Relaxed structures: Ti4N4Cl3Br

Sheets with different numbers of (001) layers were taken from layered Ti4N4Cl3Br, stacked as in the bulk. Indices refer to the conventional cell of the ordered crystal (Fmm2). Each sheet stands free in vacuum, and its atoms and in-plane lattice relaxed.

Ti4N4Cl3Br (Fmm2), relaxed in PBE+D3(BJ) (our DFT code):
{"group": "Fmm2", "cell": {"a": 6.543, "b": 7.854, "c": 15.873}, "sites": [["Br", "4a", 0, 0, 0.8273], ["Cl", "4a", 0, 0, 0.3375], ["Cl", "8b", 0.25, 0.25, 0.1643], ["N", "4a", 0, 0, 0.024], ["N", "4a", 0, 0, 0.5255], ["N", "8b", 0.25, 0.25, 0.4769], ["Ti", "8c", 0, 0.2496, 0.049], ["Ti", "8d", 0.2486, 0, 0.4527]]}

Ti4N4Cl3Br (Fmm2), relaxed in r2SCAN+D3(BJ)-ATM (our DFT code):
{"group": "Fmm2", "cell": {"a": 6.555, "b": 7.837, "c": 16.094}, "sites": [["Br", "4a", 0, 0, 0.8294], ["Cl", "4a", 0, 0, 0.3396], ["Cl", "8b", 0.25, 0.25, 0.1623], ["N", "4a", 0, 0, 0.0226], ["N", "4a", 0, 0, 0.5241], ["N", "8b", 0.25, 0.25, 0.4782], ["Ti", "8c", 0, 0.2496, 0.0486], ["Ti", "8d", 0.2486, 0, 0.453]]}

Ti4N4Cl3Br (Fmm2), relaxed in vdW-DF2 (SIESTA):
{"group": "Fmm2", "cell": {"a": 6.755, "b": 8.021, "c": 16.31}, "sites": [["Br", "4a", 0, 0, 0.8272], ["Cl", "4a", 0, 0, 0.3376], ["Cl", "8b", 0.25, 0.25, 0.1642], ["N", "4a", 0, 0, 0.0225], ["N", "4a", 0, 0, 0.5243], ["N", "8b", 0.25, 0.25, 0.4782], ["Ti", "8c", 0, 0.2497, 0.0493], ["Ti", "8d", 0.2487, 0, 0.4524]]}

A sheet of Ti4N4Cl3Br (Fmm2), 1 layer, relaxed in r2SCAN+D3(BJ) (our DFT code):
12
Lattice="5.1039 0.011 0 -0.9107 5.022 0 0 0 18.3489" pbc="T T F"
Br 0 0 6.481
Cl 2.097 2.517 6.66
Ti 1.055 1.266 8.484
Ti 3.138 3.767 8.484
N 2.552 0.006 8.892
N -0.455 2.511 8.892
N 0 0 9.602
N 2.097 2.517 9.626
Ti 3.603 1.261 10.028
Ti 0.59 3.772 10.028
Cl 2.552 0.006 11.856
Cl -0.455 2.511 11.856

A sheet of Ti4N4Cl3Br (Fmm2), 1 layer, relaxed in PBE+D3(BJ) (our DFT code):
12
Lattice="5.1088 0.0032 0 -0.9193 5.0254 0 0 0 18.3489" pbc="T T F"
Br 0 0 6.48
Cl 2.095 2.514 6.657
Ti 1.054 1.265 8.487
Ti 3.136 3.764 8.487
N 2.554 0.002 8.878
N -0.46 2.513 8.878
N 0 0 9.615
N 2.095 2.514 9.64
Ti 3.605 1.256 10.024
Ti 0.585 3.772 10.024
Cl 2.554 0.002 11.858
Cl -0.46 2.513 11.858

A sheet of Ti4N4Cl3Br (Fmm2), 1 layer, relaxed in r2SCAN+D3(BJ)-ATM (our DFT code):
12
Lattice="5.1064 0.0111 0 -0.9111 5.0245 0 0 0 18.3489" pbc="T T F"
Br 0 0 6.483
Cl 2.098 2.518 6.661
Ti 1.055 1.267 8.485
Ti 3.14 3.769 8.485
N 2.553 0.006 8.892
N -0.456 2.512 8.892
N 0 0 9.602
N 2.098 2.518 9.626
Ti 3.605 1.262 10.026
Ti 0.59 3.774 10.026
Cl 2.553 0.006 11.855
Cl -0.456 2.512 11.855

A sheet of Ti4N4Cl3Br (Fmm2), 1 layer, relaxed in vdW-DF2 (SIESTA):
12
Lattice="5.235 0.0281 0 -0.9176 5.1541 0 0 0 18.3489" pbc="T T F"
Br 0 0 6.404
Cl 2.159 2.591 6.594
Ti 1.086 1.303 8.463
Ti 3.232 3.879 8.463
N 2.618 0.014 8.888
N -0.459 2.577 8.888
N 0 0 9.604
N 2.159 2.591 9.634
Ti 3.699 1.308 10.051
Ti 0.618 3.875 10.051
Cl 2.618 0.014 11.924
Cl -0.459 2.577 11.924

A sheet of Ti4N4Cl3Br (Fmm2), 2 layers, relaxed in r2SCAN+D3(BJ) (our DFT code):
24
Lattice="5.1046 0.0105 0 -0.9113 5.0226 0 0 0 26.2852" pbc="T T F"
Br 0 0 6.471
Cl 2.097 2.517 6.65
Ti 1.055 1.266 8.473
Ti 3.138 3.767 8.473
N 2.552 0.005 8.878
N -0.456 2.511 8.878
N 0 0 9.591
N 2.097 2.517 9.616
Ti 3.604 1.261 10.014
Ti 0.589 3.772 10.014
Cl 2.552 0.005 11.838
Cl -0.456 2.511 11.838
Br 2.097 2.517 14.445
Cl 0 0 14.606
Ti 1.042 1.251 16.434
Ti 3.151 3.782 16.434
N 2.552 0.005 16.839
N -0.456 2.511 16.839
N 0 0 17.575
N 2.097 2.517 17.552
Ti 3.598 1.266 17.975
Ti 0.595 3.767 17.975
Cl 2.552 0.005 19.803
Cl -0.456 2.511 19.803

A sheet of Ti4N4Cl3Br (Fmm2), 2 layers, relaxed in PBE+D3(BJ) (our DFT code):
24
Lattice="5.1101 0.0019 0 -0.9208 5.0264 0 0 0 26.2852" pbc="T T F"
Br 0 0 6.488
Cl 2.095 2.514 6.665
Ti 1.054 1.265 8.494
Ti 3.135 3.763 8.494
N 2.555 0.001 8.88
N -0.46 2.513 8.88
N 0 0 9.623
N 2.095 2.514 9.648
Ti 3.605 1.255 10.027
Ti 0.584 3.773 10.027
Cl 2.555 0.001 11.854
Cl -0.46 2.513 11.854
Br 2.095 2.514 14.429
Cl 0 0 14.59
Ti 1.041 1.25 16.421
Ti 3.148 3.779 16.421
N 2.555 0.001 16.807
N -0.46 2.513 16.807
N 2.095 2.514 17.549
N 0 0 17.573
Ti 3.6 1.26 17.954
Ti 0.59 3.768 17.954
Cl 2.555 0.001 19.787
Cl -0.46 2.513 19.787

A sheet of Ti4N4Cl3Br (Fmm2), 2 layers, relaxed in r2SCAN+D3(BJ)-ATM (our DFT code):
24
Lattice="5.1078 0.0108 0 -0.9116 5.0258 0 0 0 26.2852" pbc="T T F"
Br 0 0 6.422
Cl 2.098 2.518 6.601
Ti 1.055 1.267 8.424
Ti 3.141 3.77 8.424
N 2.554 0.005 8.83
N -0.456 2.513 8.83
N 0 0 9.541
N 2.098 2.518 9.566
Ti 3.606 1.262 9.964
Ti 0.59 3.775 9.964
Cl 2.554 0.005 11.791
Cl -0.456 2.513 11.791
Br 2.098 2.518 14.49
Cl 0 0 14.655
Ti 1.043 1.252 16.483
Ti 3.153 3.785 16.483
N 2.554 0.005 16.889
N -0.456 2.513 16.889
N 0 0 17.624
N 2.098 2.518 17.601
Ti 3.6 1.267 18.024
Ti 0.596 3.77 18.024
Cl 2.554 0.005 19.852
Cl -0.456 2.513 19.852

A sheet of Ti4N4Cl3Br (Fmm2), 2 layers, relaxed in vdW-DF2 (SIESTA):
24
Lattice="5.2391 0.028 0 -0.9185 5.1581 0 0 0 26.2852" pbc="T T F"
Br 0 0 6.294
Cl 2.16 2.593 6.483
Ti 1.087 1.304 8.352
Ti 3.234 3.882 8.352
N 2.62 0.014 8.774
N -0.459 2.579 8.774
N 0 0 9.493
N 2.16 2.593 9.523
Ti 3.703 1.308 9.937
Ti 0.618 3.878 9.937
Cl 2.62 0.014 11.807
Cl -0.459 2.579 11.807
Br 2.16 2.593 14.468
Cl 0 0 14.638
Ti 1.074 1.289 16.514
Ti 3.246 3.897 16.514
N 2.62 0.014 16.936
N -0.459 2.579 16.936
N 0 0 17.682
N 2.16 2.593 17.655
Ti 3.698 1.312 18.098
Ti 0.623 3.874 18.098
Cl 2.62 0.014 19.97
Cl -0.459 2.579 19.97
